Crystal record: RuSnSe (P21/c)

The starting structure is a calculated one from the Alexandria database (agm005689332).

How was it computed?
We optimised the atoms and lattice with plane-wave r2SCAN in our DFT code, keeping the symmetry. We then ran the hybrid HSE06 (our DFT code) on the result. For comparison we relaxed it with PBEsol (our DFT code) and the machine-learned potential PET-OMAD-S.

Computing times, on virtual CPUs of a shared Intel Xeon server
Method | k-points | One run
r2SCAN (our DFT code) | 6×5×6 | 3.5 min on 2 CPUs
r2SCAN (VASP) | 6×5×6 | not given
PBEsol (our DFT code) | 6×5×6 | 2.1 min on 2 CPUs
MS1 (VASP) | 6×5×6 | not given
r2SCAN+SOC (our DFT code) | 6×5×6 | 6.1 min on 4 CPUs
HSE06 (our DFT code) | 6×5×6 | 5.1 min on 12 CPUs
PET-OMAD-S | n/a | under 1 s on 1 CPU
One run is the wall time to compute the 12-atom cell from scratch, at fixed geometry with those k-points, plus any analysis of its bands, orbitals and charges, which differs between methods.

HSE06 tends to make a metal's bands too wide and its moments too large, so a GGA is often nearer to measurement. The density of states is a broadened average over interpolated bands, and can be 20% or more from the value at the Fermi level itself.

What does the calculation predict?
Property | r2SCAN | HSE06 | PBEsol | PET-OMAD-S
Formation energy (eV/atom) | −0.256 | n/a | −0.269 | −0.307
Volume per atom (Å³) | 20.33 | n/a | 19.87 | 19.84
Bulk modulus (GPa) | n/a | n/a | 116 | 112
Density of states within 0.4 eV of E_F (states/eV per atom) | 0.70 | 0.56 | 0.72 | n/a
Shear modulus (GPa) | n/a | n/a | 40 | 46
Debye temperature from elasticity (K) | n/a | n/a | 270 | 289
Highest phonon at Γ (cm⁻¹) | n/a | n/a | 282 | 286

It has no band gap in r2SCAN. It has none in HSE06 either.

What is known of its stability?
At 0 K, PBEsol finds no imaginary vibration at the zone centre.

Where are the atoms?
The crystal is monoclinic (P21/c). Its primitive cell in POSCAR format:
RuSnSe
1.0
6.4682 0 0.03
0 6.3307 0
-2.5469 0 5.946
Se Ru Sn
4 4 4
Direct
0.3474 0.1346 0.1796
0.6526 0.8654 0.8204
0.6526 0.6346 0.3204
0.3474 0.3654 0.6796
0.3007 0.0076 0.8126
0.6993 0.9924 0.1874
0.6993 0.5076 0.6874
0.3007 0.4924 0.3126
0.131 0.6393 0.8763
0.869 0.3607 0.1237
0.869 0.1393 0.6237
0.131 0.8607 0.3763